Relaxed structures from a DFT study of interstitial Al in ZnInGaO4 (R3m)

They can include metastable forms and reference structures, such as a clean host or a free molecule. Learned potentials proposed many of the starting structures, and made any amorphous part.

A periodic cell (AlGa9In9O36Zn9, charge +2, net moment 1 μB), relaxed in DD-RSH-CAM:
64
Lattice="-4.966 -8.6013 0 4.966 -8.6013 0 -1.6553 -4.7785 8.5883" pbc="T T T"
Zn -4.78 -8.549 0.172
Zn 1.477 -8.52 0.188
Zn -1.627 -3.083 0.174
O 3.299 -9.573 0.382
O 0.007 -15.263 0.547
O 1.616 -12.477 0.548
O -1.662 -6.709 0.539
O -1.681 -12.432 0.589
O -3.26 -9.624 0.609
O -0.05 -9.592 0.58
O 1.641 -6.662 0.579
O 0.063 -3.865 0.609
O -0.038 -17.258 2.392
Ga -0.087 -15.329 2.449
Ga 1.627 -12.363 2.45
O 3.321 -11.439 2.393
O 1.682 -8.637 2.422
Ga -1.59 -6.749 2.436
O -1.68 -14.337 2.495
Ga -1.665 -12.44 2.545
O -0.029 -11.478 2.496
O -1.659 -8.633 2.519
O 0.007 -5.746 2.518
O 1.645 -14.351 2.573
Ga -3.298 -9.59 2.576
Ga -0.021 -9.586 2.557
Ga 3.303 -9.573 2.637
Ga 1.652 -6.689 2.556
Ga 0.016 -3.848 2.576
O -3.311 -11.489 2.669
O -0.099 -15.392 4.394
O 1.676 -12.322 4.394
O -1.58 -6.754 4.412
O -1.659 -18.178 4.516
O -3.311 -15.338 4.478
O -5.059 -12.469 4.531
O -1.588 -12.484 4.539
O 0.023 -9.566 4.478
O -3.336 -9.485 4.531
In 1.636 -14.348 4.719
In -3.311 -11.488 5.513
In -1.633 -8.616 5.536
In 0.006 -5.777 5.536
In -0.022 -17.214 5.598
In -1.678 -14.376 5.551
In 0.007 -11.46 5.551
In 3.291 -11.475 5.598
In 1.648 -8.617 5.565
O -1.65 -16.251 6.603
O 0.216 -13.524 6.628
O -3.329 -13.397 6.576
O -4.961 -10.535 6.581
O -1.667 -10.518 6.576
O 1.644 -10.545 6.603
O -0.024 -7.652 6.587
O -3.311 -7.422 6.666
O -1.865 -4.918 6.671
Al 1.649 -14.351 7.251
Zn -4.958 -10.539 8.532
Zn -1.707 -16.264 8.584
Zn -3.32 -13.416 8.557
Zn -1.648 -10.519 8.557
Zn 1.625 -10.492 8.584
Zn 0.013 -7.675 8.56
